Crystal record: TiNbGeSi3 (C222)

TiNbGeSi3 was modelled from TiVGeSi3 (C222; itself made from TiSi2 by substitution) by replacing V by Zr, then replacing Zr by Nb.

Our DFT code relaxed the cell in PBEsol, with our DFT code's soft PAW datasets, plane waves to 420 eV, Gaussian smearing of 0.1 eV. A copy was also relaxed with the machine-learned potential PET-OMat-S.

Computing times, on virtual CPUs of a shared Intel Xeon (Granite Rapids) server
Method | k-points | One run
PBEsol (our DFT code) | 8×8×4 | 3 min on 1 CPU
r2SCAN+rVV10 (VASP) | 8×8×4 | not given
PET-OMat-S | n/a | under 1 s on 1 CPU
One run is the wall time to compute the 12-atom cell from scratch, at fixed geometry with those k-points, plus any analysis of its bands, orbitals and charges, which differs between methods.

The density of states is a broadened average over interpolated bands, and can be 20% or more from the value at the Fermi level itself.

The crystal is orthorhombic (C222). Its primitive cell in extended XYZ format, in Å:
12
Lattice="2.4099 -4.3269 0 2.4099 4.3269 0 0 0 8.3322" pbc="T T T"
Si 1.205 2.163 7.588
Si 2.41 0 6.997
Si 2.41 0 1.335
Si 1.205 -2.163 0.744
Si 0 0 2.796
Si 0 0 5.537
Ti 1.205 2.163 2.056
Ti 1.205 -2.163 6.276
Nb 2.41 0 4.166
Nb 0 0 0
Ge 1.205 2.163 4.961
Ge 1.205 -2.163 3.372

Property | PBEsol | PET-OMat-S
Formation energy (eV/atom) | −0.604 | −0.494
Volume per atom (Å³) | 14.48 | 14.94
Bulk modulus (GPa) | n/a | 150
Density of states within 0.4 eV of E_F (states/eV per atom) | 0.29 | n/a

It has no band gap in PBEsol, and the states at the Fermi level are mainly Ti d and Nb d.

At 0 K, PET-OMat-S finds no imaginary vibration in a supercell of 48 atoms.